Relaxed structures: NiTiO3

In NiTiO3, one O atom in 24 was replaced by P or Cl. All runs used one cell of 40 atoms, in which the atoms and the lattice relaxed.

P substituting for O in NiTiO3 (R-3), 1 in 24, spin-polarized, not the ground state, relaxed in r2SCAN:
40
Lattice="0.0063 -5.7856 -4.5518 -5.086 2.9969 -4.6772 5.0645 2.9774 -4.6661" pbc="T T T"
Ni 0.03 0.162 -11.834
O 1.55 0.141 -10.475
O -0.692 1.635 -10.476
O -0.84 -1.155 -10.317
Ti 2.493 -1.25 -9.749
Ti 0.016 3.191 -9.624
Ti -2.571 -1.346 -9.548
Ti -0.203 0.375 -9.065
O 3.33 -0.059 -8.159
O -1.774 0.039 -8.154
O 0.713 1.716 -8.177
O -1.566 3.133 -8.211
O 0.847 4.356 -8.219
O -1.843 -2.752 -8.075
O -4.083 -1.279 -8.117
O 3.34 -2.799 -8.041
P 0.889 -1.417 -8.004
Ni -2.554 1.607 -7.195
Ni 2.51 1.555 -7.198
Ni -0.099 -3.03 -7.039
Ni -0.023 3.023 -6.767
Ni 2.603 -1.381 -6.698
Ni -2.529 -1.328 -6.72
O 1.705 0.181 -5.774
O -3.367 0.267 -5.771
O 4.071 1.487 -5.768
O -3.257 2.911 -5.798
O 1.793 2.898 -5.816
O -0.958 1.447 -5.743
O -0.749 -4.26 -5.615
O 1.575 -2.964 -5.642
O -0.778 -1.528 -5.642
Ti 0.03 0.023 -4.964
Ti -2.474 1.49 -4.349
Ti 2.544 1.56 -4.299
Ti -0.009 -2.911 -4.239
O 0.725 -1.349 -3.495
O -1.562 0.12 -3.502
O 0.844 1.287 -3.527
Ni 0.019 -0.023 -2.097

P substituting for O in NiTiO3 (R-3), 1 in 24, spin-polarized, not the ground state, relaxed in PBEsol:
40
Lattice="-0.0058 -5.7504 -4.4803 -5.066 2.9736 -4.6109 5.0356 2.9631 -4.5845" pbc="T T T"
Ni -0.006 0.162 -11.619
O 1.515 0.137 -10.259
O -0.753 1.633 -10.305
O -0.83 -1.173 -10.153
Ti 2.507 -1.248 -9.556
Ti -2.557 -1.365 -9.374
Ti -0.011 3.189 -9.45
Ti -0.207 0.379 -8.954
O 3.293 -0.038 -8.062
O -1.574 3.123 -8.071
O 0.826 4.348 -8.061
O -4.089 -1.301 -7.964
O -1.774 0.033 -8.018
O 0.718 1.696 -8.037
O -1.837 -2.729 -7.941
O 3.294 -2.731 -7.89
P 0.85 -1.437 -7.815
Ni 2.497 1.547 -7.082
Ni -2.535 1.593 -7.086
Ni -0.11 -3.004 -6.895
Ni -0.02 3.007 -6.671
Ni 2.547 -1.362 -6.584
Ni -2.538 -1.332 -6.622
O -3.361 0.244 -5.698
O 1.711 0.174 -5.687
O -0.95 1.456 -5.678
O 4.045 1.505 -5.688
O -3.261 2.876 -5.722
O 1.779 2.878 -5.724
O -0.743 -4.273 -5.56
O -0.774 -1.553 -5.625
O 1.554 -2.939 -5.545
Ti 0.01 0.025 -4.898
Ti -2.479 1.478 -4.308
Ti 0.019 -2.894 -4.178
Ti 2.504 1.575 -4.244
O -1.558 0.083 -3.485
O 0.804 1.325 -3.465
O 0.745 -1.325 -3.447
Ni 0.025 -0.034 -2.092

P substituting for O in NiTiO3 (R-3), 1 in 24, spin-polarized, not the ground state, relaxed in r2SCAN+rVV10:
40
Lattice="0.0042 -5.776 -4.5325 -5.0762 2.9887 -4.6557 5.0523 2.9703 -4.6413" pbc="T T T"
Ni 0.025 0.158 -11.78
O 1.543 0.139 -10.422
O -0.696 1.631 -10.432
O -0.838 -1.157 -10.274
Ti 2.486 -1.254 -9.698
Ti 0.011 3.18 -9.576
Ti -2.567 -1.348 -9.503
Ti -0.201 0.37 -9.025
O -1.565 3.122 -8.17
O 0.842 4.347 -8.173
O -4.075 -1.282 -8.076
O 3.317 -0.06 -8.117
O -1.775 0.035 -8.116
O 0.712 1.713 -8.139
O 3.329 -2.789 -8.005
O -1.842 -2.748 -8.037
P 0.879 -1.417 -7.959
Ni 2.504 1.549 -7.166
Ni -2.548 1.603 -7.166
Ni -0.106 -3.033 -7.006
Ni 2.593 -1.382 -6.661
Ni -2.523 -1.326 -6.689
Ni -0.024 3.015 -6.732
O -3.253 2.901 -5.771
O 1.785 2.888 -5.788
O 1.704 0.179 -5.745
O -3.36 0.263 -5.748
O -0.955 1.446 -5.721
O 4.059 1.485 -5.742
O -0.745 -4.262 -5.586
O 1.57 -2.956 -5.619
O -0.783 -1.533 -5.618
Ti 0.026 0.02 -4.942
Ti -2.472 1.486 -4.332
Ti 2.534 1.557 -4.281
Ti -0.01 -2.907 -4.218
O 0.727 -1.346 -3.479
O -1.559 0.115 -3.486
O 0.836 1.284 -3.506
Ni 0.02 -0.027 -2.085

Cl substituting for O in NiTiO3 (R-3), 1 in 24, spin-polarized, not the ground state, relaxed in r2SCAN:
40
Lattice="-0.0027 -5.8082 -4.583 -5.065 2.9649 -4.6639 5.0685 2.9701 -4.6644" pbc="T T T"
Ni 0.013 0.116 -11.887
O -0.706 1.57 -10.506
O -0.887 -1.179 -10.429
O 1.556 0.028 -10.394
Ti 2.598 -1.364 -9.677
Ti -2.531 -1.39 -9.573
Ti 0.063 3.12 -9.584
Ti -0.178 0.375 -9.164
O 3.253 -2.759 -8.159
O 3.359 -0.092 -8.185
O -1.729 -0.022 -8.189
O 0.752 1.688 -8.192
O -1.546 3.082 -8.192
O 0.863 4.341 -8.205
O -1.834 -2.787 -8.096
O -4.079 -1.325 -8.125
Cl 0.804 -1.404 -8.036
Ni -2.505 1.545 -7.176
Ni 2.519 1.528 -7.204
Ni -0.111 -3.08 -7.021
Ni 0.007 3.014 -6.766
Ni -2.528 -1.395 -6.71
Ni 2.599 -1.412 -6.673
O -3.335 0.213 -5.765
O -0.939 1.435 -5.753
O 4.083 1.463 -5.758
O -3.23 2.87 -5.771
O 1.806 2.905 -5.795
O -0.787 -4.312 -5.687
O 1.532 -2.982 -5.683
O -0.746 -1.544 -5.665
O 1.703 0.197 -5.741
Ti 0.009 0.035 -4.95
Ti -2.487 1.486 -4.34
Ti 2.542 1.491 -4.337
Ti 0.027 -2.882 -4.23
O 0.749 -1.365 -3.477
O -1.541 0.101 -3.517
O 0.848 1.288 -3.521
Ni 0.026 -0.06 -2.091

Cl substituting for O in NiTiO3 (R-3), 1 in 24, spin-polarized, not the ground state, relaxed in PBEsol:
40
Lattice="0.0035 -5.7836 -4.521 -5.0332 2.9563 -4.599 5.0507 2.9623 -4.6142" pbc="T T T"
Ni 0.031 0.114 -11.711
O -0.841 -1.184 -10.278
O 1.554 0.046 -10.266
O -0.714 1.599 -10.343
Ti 2.608 -1.353 -9.546
Ti 0.07 3.179 -9.459
Ti -2.51 -1.391 -9.425
Ti -0.162 0.376 -9.066
O 3.271 -2.738 -8.051
O 3.343 -0.077 -8.084
O -1.703 -0.009 -8.074
O 0.752 1.655 -8.085
O -1.519 3.081 -8.086
O 0.869 4.338 -8.102
O -1.816 -2.769 -7.975
O -4.051 -1.334 -7.996
Cl 0.811 -1.417 -7.919
Ni -2.471 1.545 -7.081
Ni 2.525 1.525 -7.109
Ni -0.111 -3.055 -6.912
Ni 0.012 2.996 -6.689
Ni -2.514 -1.387 -6.628
Ni 2.59 -1.388 -6.603
O -3.315 0.206 -5.698
O 1.714 0.196 -5.68
O -0.921 1.446 -5.683
O 4.076 1.476 -5.736
O -3.213 2.86 -5.717
O 1.793 2.885 -5.733
O -0.762 -4.315 -5.616
O 1.537 -2.963 -5.608
O -0.759 -1.542 -5.596
Ti 0.019 0.021 -4.88
Ti -2.441 1.478 -4.307
Ti 2.508 1.498 -4.29
Ti 0.039 -2.873 -4.188
O -1.535 0.079 -3.465
O 0.839 1.297 -3.466
O 0.777 -1.351 -3.439
Ni 0.037 -0.051 -2.093

Cl substituting for O in NiTiO3 (R-3), 1 in 24, spin-polarized, not the ground state, relaxed in r2SCAN+rVV10:
40
Lattice="-0.0039 -5.7959 -4.5635 -5.0542 2.9571 -4.6434 5.0561 2.9628 -4.6418" pbc="T T T"
Ni 0.01 0.114 -11.835
O -0.706 1.566 -10.468
O -0.885 -1.178 -10.388
O 1.55 0.03 -10.35
Ti 2.589 -1.361 -9.633
Ti -2.526 -1.389 -9.53
Ti 0.06 3.106 -9.539
Ti -0.179 0.373 -9.123
O 0.755 1.684 -8.153
O -1.543 3.068 -8.154
O 0.859 4.332 -8.162
O -1.829 -2.78 -8.06
O 3.244 -2.751 -8.119
O -4.07 -1.326 -8.088
O 3.345 -0.092 -8.145
O -1.728 -0.026 -8.149
Cl 0.796 -1.402 -8.002
Ni 2.514 1.523 -7.172
Ni -2.5 1.54 -7.146
Ni -0.114 -3.075 -6.991
Ni -2.523 -1.392 -6.679
Ni 0.006 3.005 -6.732
Ni 2.588 -1.411 -6.641
O 1.799 2.896 -5.767
O -0.782 -4.306 -5.657
O 1.529 -2.972 -5.661
O -3.325 0.211 -5.741
O 1.7 0.193 -5.717
O -0.936 1.434 -5.73
O 4.072 1.462 -5.732
O -3.227 2.861 -5.746
O -0.749 -1.545 -5.641
Ti 0.008 0.033 -4.927
Ti -2.484 1.481 -4.321
Ti 2.536 1.488 -4.318
Ti 0.025 -2.877 -4.212
O 0.751 -1.361 -3.463
O -1.538 0.097 -3.498
O 0.844 1.286 -3.502
Ni 0.027 -0.06 -2.079
